Relaxed structures: Pb4SeTe3

One point defect at a time was put into Pb4SeTe3: Pb-on-Te antisite (site 2 of 2); Pb vacancy (next to 2 Se and 4 Te). The perfect cell has 32 atoms. Its lattice was held, and the atoms relaxed.

A neutral Pb-on-Te antisite (site 2 of 2) in Pb4SeTe3 (Cmmm), 32-atom cell, spin-polarized, relaxed in r2SCAN:
{"group": "C2/m", "cell": {"a": 18.238, "b": 9.12, "c": 15.793, "beta": 125.27}, "sites": [["Pb", "2c", 0, 0, 0.5], ["Pb", "4i", 0.1086, 0, 0.749], ["Pb", "4i", 0.1154, 0.5, 0.7504], ["Pb", "4i", 0.1257, 0.5, 0.2491], ["Pb", "4i", 0.1274, 0, 0.2492], ["Pb", "8j", 0.1172, 0.2466, 0.4853], ["Pb", "8j", 0.1251, 0.2504, 0.9999], ["Se", "8j", 0, 0.2515, 0.2501], ["Te", "2a", 0, 0, 0], ["Te", "2b", 0, 0.5, 0], ["Te", "2d", 0, 0.5, 0.5], ["Te", "4i", 0.2471, 0.5, 0.4997], ["Te", "4i", 0.2499, 0, 0], ["Te", "8j", 0.2497, 0.2494, 0.7501]]}

A neutral Pb-on-Te antisite (site 2 of 2) in Pb4SeTe3 (Cmmm), 32-atom cell, spin-polarized, relaxed in PBEsol (doubtful):
{"group": "C2/m", "cell": {"a": 17.994, "b": 8.994, "c": 15.578, "beta": 125.28}, "sites": [["Pb", "2c", 0, 0, 0.5], ["Pb", "4i", 0.1111, 0, 0.7491], ["Pb", "4i", 0.1175, 0.5, 0.7512], ["Pb", "4i", 0.1233, 0.5, 0.2491], ["Pb", "4i", 0.1246, 0, 0.2496], ["Pb", "8j", 0.1175, 0.2493, 0.4876], ["Pb", "8j", 0.1239, 0.2503, 0.9978], ["Se", "8j", 0.001, 0.2511, 0.2478], ["Te", "2a", 0, 0, 0], ["Te", "2b", 0, 0.5, 0], ["Te", "2d", 0, 0.5, 0.5], ["Te", "4i", 0.248, 0.5, 0.4996], ["Te", "4i", 0.2496, 0, 0.9995], ["Te", "8j", 0.2473, 0.249, 0.7487]]}

A neutral Pb vacancy (next to 2 Se and 4 Te) in Pb4SeTe3 (Cmmm), 32-atom cell, relaxed in r2SCAN:
{"group": "Fmm2", "cell": {"a": 9.12, "b": 25.787, "c": 18.238}, "sites": [["Pb", "4a", 0, 0, 0.3813], ["Pb", "4a", 0, 0, 0.6145], ["Pb", "4a", 0, 0, 0.8688], ["Pb", "8c", 0, 0.2455, 0.1243], ["Pb", "8c", 0, 0.2497, 0.8645], ["Pb", "16e", 0.2482, 0.1263, 0.2497], ["Pb", "16e", 0.249, 0.1195, 0.0022], ["Se", "8b", 0.25, 0.25, 0.2539], ["Se", "8d", 0.2265, 0, 0.4972], ["Te", "8b", 0.25, 0.25, 0.0021], ["Te", "8c", 0, 0.1224, 0.1275], ["Te", "8c", 0, 0.1249, 0.6276], ["Te", "8c", 0, 0.125, 0.3775], ["Te", "8c", 0, 0.1251, 0.8779], ["Te", "8d", 0.2445, 0, 0.7518]]}

A neutral Pb vacancy (next to 2 Se and 4 Te) in Pb4SeTe3 (Cmmm), 32-atom cell, relaxed in PBEsol:
{"group": "Fmm2", "cell": {"a": 8.994, "b": 25.435, "c": 17.994}, "sites": [["Pb", "4a", 0, 0, 0.3801], ["Pb", "4a", 0, 0, 0.6158], ["Pb", "4a", 0, 0, 0.8716], ["Pb", "8c", 0, 0.2451, 0.1288], ["Pb", "8c", 0, 0.2499, 0.8683], ["Pb", "16e", 0.249, 0.1197, 0.0022], ["Pb", "16e", 0.2491, 0.1265, 0.25], ["Se", "8b", 0.25, 0.25, 0.2513], ["Se", "8d", 0.2301, 0, 0.4961], ["Te", "8b", 0.25, 0.25, 0.0004], ["Te", "8c", 0, 0.1211, 0.1269], ["Te", "8c", 0, 0.1251, 0.3765], ["Te", "8c", 0, 0.1252, 0.877], ["Te", "8c", 0, 0.1255, 0.6264], ["Te", "8d", 0.2441, 0, 0.7505]]}
